Relaxed structures: Al16As4PN11

A second P atom was put on N sites at different distances from the first, in P-doped Al4AsN3. All runs used one cell of 32 atoms, in which the atoms and the lattice relaxed.

Al16As4PN11 (I-42m), spin-polarized, relaxed in PBE (VASP):
{"group": "I-42m", "cell": {"a": 9.568, "c": 9.631}, "sites": [["Al", "8i", 0.1122, 0.1122, 0.8642], ["Al", "8i", 0.1283, 0.1283, 0.3316], ["Al", "16j", 0.105, 0.388, 0.6355], ["As", "8i", 0.2483, 0.2483, 0.5021], ["N", "2a", 0, 0, 0], ["N", "4c", 0, 0.5, 0], ["N", "16j", 0.0012, 0.2575, 0.2413], ["P", "2b", 0, 0, 0.5]]}

Al8As2PN5 (P1), close pair, relaxed in PBE (VASP):
32
Lattice="-4.8363 -4.8431 -4.8771 -4.869 4.8693 4.8836 4.8428 4.8364 -4.8769" pbc="T T T"
As -3.612 3.612 -6.114
N -1.306 1.306 -5.965
Al -0.151 0.15 -4.768
Al -4.952 0.106 -4.702
Al -0.106 4.952 -4.701
Al -2.339 2.339 -4.647
N -3.577 1.143 -3.651
N -1.143 3.577 -3.651
P -3.585 -3.572 -3.63
P 3.572 3.584 -3.629
Al -2.277 0.086 -2.633
Al -0.086 2.277 -2.633
Al -5.222 -2.331 -2.379
Al -4.775 2.061 -2.442
Al -2.062 4.776 -2.443
Al 2.332 5.222 -2.379
N -1.272 1.272 -1.401
As -3.607 -1.175 -1.198
N -5.977 1.163 -1.209
As 1.175 3.607 -1.198
As -3.654 3.654 -1.194
N -1.163 5.977 -1.21
Al -0.214 0.214 -0.229
Al -6.872 2.474 -0.045
Al -2.474 6.872 -0.045
Al -2.345 2.346 0.158
N -3.726 1.295 1.249
N -6.009 3.719 1.197
N -1.295 3.726 1.249
N -3.719 6.009 1.197
Al -5.026 2.348 2.314
Al -2.348 5.026 2.314

Al8As2PN5 (C222), far pair, relaxed in PBE (VASP):
{"group": "C222", "cell": {"a": 9.704, "b": 9.77, "c": 4.858}, "sites": [["Al", "8l", 0.1319, 0.387, 0.214], ["Al", "8l", 0.1605, 0.1221, 0.7413], ["As", "4h", 0, 0.2513, 0.5], ["N", "2b", 0, 0.5, 0], ["N", "4f", 0.2342, 0.5, 0.5], ["N", "4k", 0.25, 0.25, 0.9929], ["P", "2a", 0, 0, 0]]}
